Relaxed structures: Ag3CuIn4Te8

In Ag3CuIn4Te8, one In atom in 8 (site 2 of 3) was replaced by Ge, Cd or Tl. All runs used one cell of 32 atoms, in which the atoms and the lattice relaxed.

Ge substituting for In (site 2 of 3) in Ag3CuIn4Te8 (P-4), 1 in 8, relaxed in r2SCAN:
{"group": "I-4", "cell": {"a": 9.088, "c": 25.553}, "sites": [["Ag", "4e", 0, 0, 0.2501], ["Ag", "8g", 0.2456, 0.7479, 0.1224], ["Cu", "4f", 0, 0.5, 0.5006], ["Ge", "2c", 0, 0.5, 0.25], ["In", "2a", 0, 0, 0], ["In", "2b", 0, 0, 0.5], ["In", "2d", 0, 0.5, 0.75], ["In", "8g", 0.2488, 0.7509, 0.8768], ["Te", "8g", 0.0002, 0.2655, 0.4417], ["Te", "8g", 0.0016, 0.7505, 0.1883], ["Te", "8g", 0.0032, 0.2643, 0.9413], ["Te", "8g", 0.0035, 0.7525, 0.686]]}

Ge substituting for In (site 2 of 3) in Ag3CuIn4Te8 (P-4), 1 in 8, relaxed in PBEsol:
{"group": "I-4", "cell": {"a": 8.987, "c": 25.349}, "sites": [["Ag", "4e", 0, 0, 0.2505], ["Ag", "8g", 0.2454, 0.7473, 0.1225], ["Cu", "4f", 0, 0.5, 0.5009], ["Ge", "2c", 0, 0.5, 0.25], ["In", "2a", 0, 0, 0], ["In", "2b", 0, 0, 0.5], ["In", "2d", 0, 0.5, 0.75], ["In", "8g", 0.2489, 0.7511, 0.8767], ["Te", "8g", 0.0026, 0.2678, 0.4417], ["Te", "8g", 0.0042, 0.7528, 0.1885], ["Te", "8g", 0.0059, 0.266, 0.941], ["Te", "8g", 0.0062, 0.7548, 0.6858]]}

Cd substituting for In (site 2 of 3) in Ag3CuIn4Te8 (P-4), 1 in 8, relaxed in r2SCAN:
{"group": "I-4", "cell": {"a": 9.038, "c": 25.823}, "sites": [["Ag", "4e", 0, 0, 0.2488], ["Ag", "8g", 0.2471, 0.2487, 0.8788], ["Cd", "2c", 0, 0.5, 0.25], ["Cu", "4f", 0, 0.5, 0.0018], ["In", "2a", 0, 0, 0], ["In", "2b", 0, 0, 0.5], ["In", "2d", 0, 0.5, 0.75], ["In", "8g", 0.247, 0.2471, 0.1242], ["Te", "8g", 0.0007, 0.2675, 0.9427], ["Te", "8g", 0.0008, 0.2639, 0.4407], ["Te", "8g", 0.004, 0.7541, 0.6863], ["Te", "8g", 0.005, 0.7537, 0.1858]]}

Cd substituting for In (site 2 of 3) in Ag3CuIn4Te8 (P-4), 1 in 8, relaxed in PBEsol:
{"group": "I-4", "cell": {"a": 8.937, "c": 25.596}, "sites": [["Ag", "4e", 0, 0, 0.2489], ["Ag", "8g", 0.247, 0.249, 0.8787], ["Cd", "2c", 0, 0.5, 0.25], ["Cu", "4f", 0, 0.5, 0.0017], ["In", "2a", 0, 0, 0], ["In", "2b", 0, 0, 0.5], ["In", "2d", 0, 0.5, 0.75], ["In", "8g", 0.2466, 0.2474, 0.1244], ["Te", "8g", 0.003, 0.2693, 0.9424], ["Te", "8g", 0.0034, 0.2659, 0.4405], ["Te", "8g", 0.0066, 0.7567, 0.6863], ["Te", "8g", 0.0079, 0.7549, 0.1862]]}

Tl substituting for In (site 2 of 3) in Ag3CuIn4Te8 (P-4), 1 in 8, relaxed in r2SCAN:
{"group": "I-4", "cell": {"a": 9.107, "c": 25.671}, "sites": [["Ag", "4e", 0, 0, 0.25], ["Ag", "8g", 0.2484, 0.749, 0.6208], ["Cu", "4f", 0, 0.5, 0.0012], ["In", "2a", 0, 0, 0], ["In", "2b", 0, 0, 0.5], ["In", "2d", 0, 0.5, 0.75], ["In", "8g", 0.248, 0.7494, 0.8773], ["Te", "8g", 0.0003, 0.2637, 0.4413], ["Te", "8g", 0.0013, 0.2661, 0.9426], ["Te", "8g", 0.0029, 0.7528, 0.6862], ["Te", "8g", 0.004, 0.7586, 0.1844], ["Tl", "2c", 0, 0.5, 0.25]]}

Tl substituting for In (site 2 of 3) in Ag3CuIn4Te8 (P-4), 1 in 8, relaxed in PBEsol:
{"group": "I-4", "cell": {"a": 9.007, "c": 25.462}, "sites": [["Ag", "4e", 0, 0, 0.2502], ["Ag", "8g", 0.2487, 0.7491, 0.6209], ["Cu", "4f", 0, 0.5, 0.0011], ["In", "2a", 0, 0, 0], ["In", "2b", 0, 0, 0.5], ["In", "2d", 0, 0.5, 0.75], ["In", "8g", 0.248, 0.7495, 0.8772], ["Te", "8g", 0.0029, 0.2659, 0.4411], ["Te", "8g", 0.0039, 0.2681, 0.9424], ["Te", "8g", 0.0057, 0.7554, 0.6862], ["Te", "8g", 0.0065, 0.7609, 0.1846], ["Tl", "2c", 0, 0.5, 0.25]]}
